Relaxed structures: Al2SbAs

In Al2SbAs, a fraction x of the Al atoms was replaced by Ga. Every composition used one cell of 8 atoms with 4 of these sites, and the atoms and the lattice relaxed.

Al2SbAs (Cmmm), relaxed in HSE06 (VASP):
{"group": "Cmmm", "cell": {"a": 9.973, "b": 10.43, "c": 4.198}, "sites": [["Al", "4g", 0.1846, 0, 0], ["Al", "4j", 0, 0.3392, 0.5], ["As", "4h", 0.1831, 0.5, 0.5], ["Sb", "4i", 0, 0.1877, 0]]}

Al2SbAs (Cmmm), relaxed in PBEsol (GPAW):
{"group": "Cmmm", "cell": {"a": 9.944, "b": 10.42, "c": 4.202}, "sites": [["Al", "4g", 0.1835, 0, 0], ["Al", "4j", 0, 0.3391, 0.5], ["As", "4h", 0.1841, 0.5, 0.5], ["Sb", "4i", 0, 0.1884, 0]]}

Al2SbAs (Cmmm), relaxed in r2SCAN (VASP):
{"group": "Cmmm", "cell": {"a": 9.957, "b": 10.444, "c": 4.206}, "sites": [["Al", "4g", 0.1842, 0, 0], ["Al", "4j", 0, 0.34, 0.5], ["As", "4h", 0.184, 0.5, 0.5], ["Sb", "4i", 0, 0.1887, 0]]}

Al2SbAs (Cmmm), relaxed in LDA (SIESTA):
{"group": "Cmmm", "cell": {"a": 9.9, "b": 10.365, "c": 4.181}, "sites": [["Al", "4g", 0.184, 0, 0], ["Al", "4j", 0, 0.339, 0.5], ["As", "4h", 0.1839, 0.5, 0.5], ["Sb", "4i", 0, 0.1883, 0]]}

Al3GaSb2As2 (Amm2), relaxed in HSE06 (VASP):
{"group": "Amm2", "cell": {"a": 4.194, "b": 10.418, "c": 9.997}, "sites": [["Al", "2a", 0, 0, 0.1853], ["Al", "4e", 0.5, 0.1613, 0.4995], ["As", "2b", 0.5, 0, 0.3172], ["As", "2b", 0.5, 0, 0.6818], ["Ga", "2a", 0, 0, 0.816], ["Sb", "4d", 0, 0.1869, 0.0004]]}

Al3GaSb2As2 (Amm2), relaxed in PBEsol (GPAW):
{"group": "Amm2", "cell": {"a": 4.198, "b": 10.411, "c": 9.969}, "sites": [["Al", "2a", 0, 0, 0.1843], ["Al", "4e", 0.5, 0.1615, 0.4995], ["As", "2b", 0.5, 0, 0.3162], ["As", "2b", 0.5, 0, 0.6825], ["Ga", "2a", 0, 0, 0.8174], ["Sb", "4d", 0, 0.1874, 0.0003]]}

Al3GaSb2As2 (Amm2), relaxed in r2SCAN (VASP):
{"group": "Amm2", "cell": {"a": 4.201, "b": 10.432, "c": 9.977}, "sites": [["Al", "2a", 0, 0, 0.1849], ["Al", "4e", 0.5, 0.1606, 0.4995], ["As", "2b", 0.5, 0, 0.3163], ["As", "2b", 0.5, 0, 0.6826], ["Ga", "2a", 0, 0, 0.8166], ["Sb", "4d", 0, 0.1878, 0.0003]]}

Al3GaSb2As2 (Amm2), relaxed in LDA (SIESTA):
{"group": "Amm2", "cell": {"a": 4.175, "b": 10.36, "c": 9.912}, "sites": [["Al", "2a", 0, 0, 0.1846], ["Al", "4e", 0.5, 0.1618, 0.4995], ["As", "2b", 0.5, 0, 0.3165], ["As", "2b", 0.5, 0, 0.6826], ["Ga", "2a", 0, 0, 0.8169], ["Sb", "4d", 0, 0.1873, 0.0003]]}

AlGaSbAs (Cmmm), relaxed in PBEsol (GPAW) (doubtful: two programs disagree under PBEsol):
{"group": "Cmmm", "cell": {"a": 9.986, "b": 10.404, "c": 4.195}, "sites": [["Al", "4j", 0, 0.338, 0.5], ["As", "4h", 0.1824, 0.5, 0.5], ["Ga", "4g", 0.1831, 0, 0], ["Sb", "4i", 0, 0.1866, 0]]}

AlGaSbAs (Cmmm), relaxed in r2SCAN (VASP) (doubtful: two programs disagree under PBEsol):
{"group": "Cmmm", "cell": {"a": 9.991, "b": 10.421, "c": 4.197}, "sites": [["Al", "4j", 0, 0.339, 0.5], ["As", "4h", 0.1825, 0.5, 0.5], ["Ga", "4g", 0.1838, 0, 0], ["Sb", "4i", 0, 0.187, 0]]}

AlGaSbAs (Cmmm), relaxed in LDA (SIESTA):
{"group": "Cmmm", "cell": {"a": 9.918, "b": 10.356, "c": 4.168}, "sites": [["Al", "4j", 0, 0.3376, 0.5], ["As", "4h", 0.1823, 0.5, 0.5], ["Ga", "4g", 0.1836, 0, 0], ["Sb", "4i", 0, 0.1863, 0]]}

AlGa3Sb2As2 (Amm2), relaxed in HSE06 (VASP) (doubtful: two programs disagree under PBEsol):
{"group": "Amm2", "cell": {"a": 4.184, "b": 10.011, "c": 10.424}, "sites": [["Al", "2b", 0.5, 0, 0.3372], ["As", "4e", 0.5, 0.1806, 0.4997], ["Ga", "2b", 0.5, 0, 0.6639], ["Ga", "4d", 0, 0.1853, 0.0001], ["Sb", "2a", 0, 0, 0.1852], ["Sb", "2a", 0, 0, 0.8142]]}

AlGa3Sb2As2 (Amm2), relaxed in PBEsol (GPAW) (doubtful: two programs disagree under PBEsol):
{"group": "Amm2", "cell": {"a": 4.187, "b": 9.981, "c": 10.411}, "sites": [["Al", "2b", 0.5, 0, 0.3369], ["As", "4e", 0.5, 0.1813, 0.4995], ["Ga", "2b", 0.5, 0, 0.6644], ["Ga", "4d", 0, 0.1841, 0.0002], ["Sb", "2a", 0, 0, 0.1857], ["Sb", "2a", 0, 0, 0.8138]]}

AlGa3Sb2As2 (Amm2), relaxed in r2SCAN (VASP) (doubtful: two programs disagree under PBEsol):
{"group": "Amm2", "cell": {"a": 4.187, "b": 9.98, "c": 10.43}, "sites": [["Al", "2b", 0.5, 0, 0.3378], ["As", "4e", 0.5, 0.1813, 0.4997], ["Ga", "2b", 0.5, 0, 0.6636], ["Ga", "4d", 0, 0.1848, 0.0001], ["Sb", "2a", 0, 0, 0.1859], ["Sb", "2a", 0, 0, 0.8132]]}

AlGa3Sb2As2 (Amm2), relaxed in LDA (SIESTA):
{"group": "Amm2", "cell": {"a": 4.162, "b": 9.914, "c": 10.345}, "sites": [["Al", "2b", 0.5, 0, 0.3368], ["As", "4e", 0.5, 0.1814, 0.4996], ["Ga", "2b", 0.5, 0, 0.6641], ["Ga", "4d", 0, 0.1846, 0.0002], ["Sb", "2a", 0, 0, 0.1856], ["Sb", "2a", 0, 0, 0.8138]]}

Ga2SbAs (Cmmm), relaxed in HSE06 (VASP) (doubtful: two programs disagree under PBEsol):
{"group": "Cmmm", "cell": {"a": 10.0, "b": 10.438, "c": 4.177}, "sites": [["As", "4h", 0.1795, 0.5, 0.5], ["Ga", "4g", 0.1861, 0, 0], ["Ga", "4j", 0, 0.3352, 0.5], ["Sb", "4i", 0, 0.185, 0]]}

Ga2SbAs (Cmmm), relaxed in LDA (SIESTA):
{"group": "Cmmm", "cell": {"a": 9.888, "b": 10.365, "c": 4.162}, "sites": [["As", "4h", 0.1803, 0.5, 0.5], ["Ga", "4g", 0.1854, 0, 0], ["Ga", "4j", 0, 0.3349, 0.5], ["Sb", "4i", 0, 0.1857, 0]]}
